Relaxed structures: Al2NP

In Al2NP, a fraction x of the Al atoms was replaced by Ga. Every composition used one cell of 12 atoms with 6 of these sites, and the atoms and the lattice relaxed.

Al2NP (R3m), relaxed in BEEF-vdW (VASP):
{"group": "R3m", "cell": {"a": 3.485, "c": 17.467}, "sites": [["Al", "3a", 0, 0, 0.0912], ["Al", "3a", 0, 0, 0.6179], ["N", "3a", 0, 0, 0.7274], ["P", "3a", 0, 0, 0.2258]]}

Al4Ga2N3P3 (Cm), relaxed in r2SCAN+D3(BJ) (our DFT code):
{"group": "Cm", "cell": {"a": 5.996, "b": 10.405, "c": 6.117, "beta": 108.94}, "sites": [["Al", "4b", 0.2705, 0.1681, 0.4737], ["Al", "4b", 0.2972, 0.3339, 0.0589], ["Ga", "2a", 0.2715, 0.5, 0.4856], ["Ga", "2a", 0.298, 0, 0.0477], ["N", "2a", 0.1701, 0.5, 0.1445], ["N", "4b", 0.1558, 0.1722, 0.1487], ["P", "2a", 0.1646, 0, 0.6478], ["P", "4b", 0.161, 0.3317, 0.6546]]}

Al4Ga2N3P3 (Cm), relaxed in rVV10 (our DFT code):
{"group": "Cm", "cell": {"a": 6.095, "b": 10.595, "c": 6.204, "beta": 108.95}, "sites": [["Al", "4b", 0.2704, 0.169, 0.4741], ["Al", "4b", 0.2971, 0.3339, 0.0585], ["Ga", "2a", 0.2717, 0.5, 0.488], ["Ga", "2a", 0.299, 0, 0.0454], ["N", "2a", 0.1748, 0.5, 0.1448], ["N", "4b", 0.1538, 0.175, 0.1504], ["P", "2a", 0.1653, 0, 0.6442], ["P", "4b", 0.1598, 0.3311, 0.6545]]}

Al4Ga2N3P3 (Cm), relaxed in BEEF-vdW (VASP):
{"group": "Cm", "cell": {"a": 6.08, "b": 10.567, "c": 6.191, "beta": 108.95}, "sites": [["Al", "4b", 0.3144, 0.3338, 0.9412], ["Al", "4b", 0.3413, 0.1691, 0.5258], ["Ga", "2a", 0.3127, 0, 0.9546], ["Ga", "2a", 0.3403, 0.5, 0.5126], ["N", "2a", 0.4375, 0.5, 0.8553], ["N", "4b", 0.4577, 0.1748, 0.85], ["P", "2a", 0.4466, 0, 0.3557], ["P", "4b", 0.4517, 0.3313, 0.3453]]}

Al4Ga2N3P3 (Cm), relaxed in HSE06+D3(BJ) (our DFT code):
{"group": "Cm", "cell": {"a": 5.948, "b": 10.317, "c": 6.09, "beta": 108.86}, "sites": [["Al", "4b", 0.3142, 0.3339, 0.9405], ["Al", "4b", 0.3414, 0.1682, 0.5271], ["Ga", "2a", 0.314, 0, 0.9515], ["Ga", "2a", 0.3408, 0.5, 0.5162], ["N", "2a", 0.4429, 0.5, 0.8564], ["N", "4b", 0.4555, 0.1716, 0.852], ["P", "2a", 0.4463, 0, 0.3514], ["P", "4b", 0.4505, 0.3314, 0.344]]}

AlGaNP (P1), relaxed in rVV10 (our DFT code):
12
Lattice="3.0399 5.3014 -0.3784 3.021 -5.2912 -0.387 -1.7469 1.7576 -5.71" pbc="T T T"
Ga 1.656 0.028 -5.871
Al 1.653 3.526 -5.788
Al -1.368 1.751 -5.408
N 0.668 1.84 -5.158
N 0.806 5.296 -5.177
N 0.652 -1.864 -5.13
Ga 4.012 0.02 -3.561
Al 0.924 -1.775 -3.256
Ga 0.977 1.754 -3.173
P 3.063 -1.758 -2.498
P 3.13 1.793 -2.438
P 0.104 -0.029 -2.062

AlGaNP (P1), relaxed in BEEF-vdW (VASP):
12
Lattice="3.0329 5.2884 -0.3784 3.0151 -5.2788 -0.386 -1.7428 1.7541 -5.6982" pbc="T T T"
Ga 1.648 0.027 -5.86
Al 1.65 3.518 -5.776
Al -1.366 1.748 -5.396
N 0.801 5.283 -5.167
N 0.653 -1.856 -5.12
N 0.668 1.834 -5.148
Ga 4.006 0.02 -3.557
Al 0.923 -1.77 -3.246
Ga 0.976 1.749 -3.169
P 3.06 -1.753 -2.493
P 3.124 1.786 -2.433
P 0.104 -0.027 -2.056

AlGaNP (P1), relaxed in HSE06+D3(BJ) (our DFT code):
12
Lattice="2.959 5.1627 -0.3697 2.9525 -5.1595 -0.3769 -1.7097 1.7154 -5.601" pbc="T T T"
Ga 1.608 0.011 -5.74
Al 1.605 3.436 -5.671
Al -1.338 1.708 -5.299
N 0.662 1.763 -5.067
N 0.742 5.159 -5.077
N 0.657 -1.777 -5.046
Ga 3.903 0.012 -3.506
Al 0.907 -1.723 -3.195
Ga 0.946 1.71 -3.131
P 2.998 -1.719 -2.427
P 3.048 1.74 -2.384
P 0.094 -0.022 -2.012

AlGa5N3P3 (Cm), relaxed in r2SCAN+D3(BJ) (our DFT code):
{"group": "Cm", "cell": {"a": 6.066, "b": 10.506, "c": 6.14, "beta": 109.22}, "sites": [["Al", "2a", 0.0092, 0.5, 0.5276], ["Ga", "2a", 0.4845, 0.5, 0.9481], ["Ga", "4b", 0.0049, 0.1668, 0.5148], ["Ga", "4b", 0.4818, 0.1673, 0.948], ["N", "2a", 0.1168, 0.5, 0.8495], ["N", "4b", 0.1171, 0.1668, 0.8516], ["P", "2a", 0.1201, 0, 0.3498], ["P", "4b", 0.1148, 0.3352, 0.3495]]}

AlGa5N3P3 (Cm), relaxed in rVV10 (our DFT code):
{"group": "Cm", "cell": {"a": 6.192, "b": 10.728, "c": 6.245, "beta": 109.28}, "sites": [["Al", "2a", 0.436, 0, 0.4731], ["Ga", "2a", 0.4601, 0.5, 0.0507], ["Ga", "4b", 0.4408, 0.3332, 0.487], ["Ga", "4b", 0.463, 0.1673, 0.0509], ["N", "2a", 0.3289, 0, 0.1532], ["N", "4b", 0.3284, 0.3331, 0.1494], ["P", "2a", 0.3231, 0.5, 0.6482], ["P", "4b", 0.3303, 0.1641, 0.6487]]}

AlGa5N3P3 (Cm), relaxed in BEEF-vdW (VASP):
{"group": "Cm", "cell": {"a": 6.183, "b": 10.71, "c": 6.237, "beta": 109.28}, "sites": [["Al", "2a", 0.436, 0, 0.4735], ["Ga", "2a", 0.4605, 0.5, 0.0508], ["Ga", "4b", 0.4404, 0.3332, 0.4868], ["Ga", "4b", 0.4632, 0.1672, 0.0509], ["N", "2a", 0.3291, 0, 0.1531], ["N", "4b", 0.3285, 0.3331, 0.1494], ["P", "2a", 0.3231, 0.5, 0.6483], ["P", "4b", 0.33, 0.1642, 0.6487]]}

AlGa5N3P3 (Cm), relaxed in HSE06+D3(BJ) (our DFT code):
{"group": "Cm", "cell": {"a": 6.023, "b": 10.432, "c": 6.114, "beta": 109.18}, "sites": [["Al", "2a", 0.4357, 0, 0.4723], ["Ga", "2a", 0.4606, 0.5, 0.0522], ["Ga", "4b", 0.4399, 0.3332, 0.4843], ["Ga", "4b", 0.4634, 0.1673, 0.0524], ["N", "2a", 0.3281, 0, 0.1502], ["N", "4b", 0.3278, 0.3332, 0.1476], ["P", "2a", 0.3247, 0.5, 0.651], ["P", "4b", 0.3309, 0.1645, 0.6514]]}

Ga2NP (Cm), relaxed in r2SCAN+D3(BJ) (our DFT code):
{"group": "Cm", "cell": {"a": 6.072, "b": 3.506, "c": 6.146, "beta": 109.22}, "sites": [["Ga", "2a", 0.3844, 0, 0.483], ["Ga", "2a", 0.4075, 0.5, 0.0522], ["N", "2a", 0.2725, 0, 0.1473], ["P", "2a", 0.2734, 0.5, 0.65]]}

Ga2NP (Cm), relaxed in rVV10 (our DFT code):
{"group": "Cm", "cell": {"a": 6.201, "b": 3.581, "c": 6.26, "beta": 109.26}, "sites": [["Ga", "2a", 0.428, 0.5, 0.949], ["Ga", "2a", 0.4503, 0, 0.5158], ["N", "2a", 0.0623, 0.5, 0.8516], ["P", "2a", 0.0621, 0, 0.3512]]}

Ga2NP (Cm), relaxed in BEEF-vdW (VASP):
{"group": "Cm", "cell": {"a": 6.192, "b": 3.576, "c": 6.253, "beta": 109.26}, "sites": [["Ga", "2a", 0.3845, 0, 0.4843], ["Ga", "2a", 0.4074, 0.5, 0.0509], ["N", "2a", 0.2731, 0, 0.1485], ["P", "2a", 0.2728, 0.5, 0.6488]]}

Ga2NP (started in Cm), relaxed in HSE06+D3(BJ) (our DFT code):
{"group": "R3m", "cell": {"a": 3.483, "c": 17.347}, "sites": [["Ga", "3a", 0, 0, 0.451], ["Ga", "3a", 0, 0, 0.9276], ["N", "3a", 0, 0, 0.5628], ["P", "3a", 0, 0, 0.0613]]}
